TiVSi2C4 (Pm)

This crystal was modelled from TiSi3C4 (Pmm2; itself made from SiC by substitution) by replacing 33.3% of the Si by V in an ordered pattern.

How was it computed?
Structure relaxed by r2SCAN in our DFT code. Relaxed separately: the hybrid HSE06 (our DFT code) and PBEsol (our DFT code).

Computing times, on virtual CPUs of a shared AMD EPYC server
Method | k-points | One run
r2SCAN (our DFT code) | 11×6×8 | 69 s on 1 CPU
PBEsol (our DFT code) | 11×6×8 | 46 s on 1 CPU
r2SCAN+rVV10 (our DFT code) | 11×6×8 | 44 s on 1 CPU
r2SCAN-L (VASP) | 11×6×8 | not given
HSE06 (our DFT code) | 10×6×8 | 72 s on 4 CPUs
One run is the wall time to compute the 8-atom cell from scratch, at fixed geometry with those k-points, plus any analysis of its bands, orbitals and charges, which differs between methods.

The formation energy's elemental references include diamond-cubic C. HSE06 tends to make a metal's bands too wide and its moments too large, so a GGA is often nearer to measurement. The density of states is a broadened average over interpolated bands, and can be 20% or more from the value at the Fermi level itself.

Where are the atoms?
data_TiVSi2C4
_symmetry_space_group_name_H-M 'Pm'
_symmetry_Int_Tables_number 6
_cell_length_a 4.448
_cell_length_b 3.137
_cell_length_c 6.468
_cell_angle_alpha 90
_cell_angle_beta 90.22
_cell_angle_gamma 90
loop_
_atom_site_label
_atom_site_fract_x
_atom_site_fract_y
_atom_site_fract_z
C1 0.9935 0 0.2708
C2 0.4898 0.5 0.5075
C3 0.9914 0 0.7336
C4 0.5302 0.5 0.9895
V1 0.7418 0.5 0.2502
Si1 0.2522 0 0.5053
Si2 0.7573 0.5 0.7412
Ti1 0.2438 0 0.002

What is known of its stability?
At 0 K, r2SCAN finds no imaginary vibration at the zone centre. Its r2SCAN energy of mixing from TiSi3C4 and TiV3C4 in the Pmm2 structure is +83 meV/atom.

What does the calculation predict?
Property | Method and value
Formation energy (eV/atom) | r2SCAN gives −0.135, HSE06 gives −0.068, PBEsol gives 0.000
Volume per atom (Å³) | r2SCAN gives 11.28, HSE06 gives 11.16, PBEsol gives 11.16
Bulk modulus (GPa) | PBEsol gives 202
Density of states within 0.4 eV of E_F (states/eV per atom) | r2SCAN gives 0.41, HSE06 gives 0.26, PBEsol gives 0.43

It has no band gap in r2SCAN, and the states at the Fermi level are mainly V d and Ti d. It has none in HSE06 either.